Relaxed structures: EuTiO3

The amount of N in EuTiO3 was varied, by putting it in place of one O atom (6-fold site) in cells of 40 and 10 atoms. In each cell the atoms and the lattice relaxed.

EuTiO3 (I4/mcm), spin-polarized, relaxed in PBEsol (VASP):
{"group": "I4/mcm", "cell": {"a": 5.429, "c": 7.849}, "sites": [["Eu", "4b", 0, 0.5, 0.25], ["O", "4a", 0, 0, 0.25], ["O", "8h", 0.1996, 0.3004, 0], ["Ti", "4c", 0, 0, 0]]}

N substituting for O (6-fold site) in EuTiO3 (I4/mcm), 16.7% N, spin-polarized, relaxed in PBEsol (VASP):
{"group": "I422", "cell": {"a": 5.373, "c": 7.977}, "sites": [["Eu", "4c", 0, 0.5, 0], ["N", "2b", 0, 0, 0.5], ["O", "2a", 0, 0, 0], ["O", "8j", 0.1883, 0.3117, 0.75], ["Ti", "4e", 0, 0, 0.2594]]}

N substituting for O (6-fold site) in EuTiO3 (I4/mcm), 16.7% N, spin-polarized, relaxed in r2SCAN (VASP):
{"group": "I422", "cell": {"a": 5.42, "c": 8.006}, "sites": [["Eu", "4c", 0, 0.5, 0], ["N", "2b", 0, 0, 0.5], ["O", "2a", 0, 0, 0], ["O", "8j", 0.1918, 0.3082, 0.75], ["Ti", "4e", 0, 0, 0.259]]}
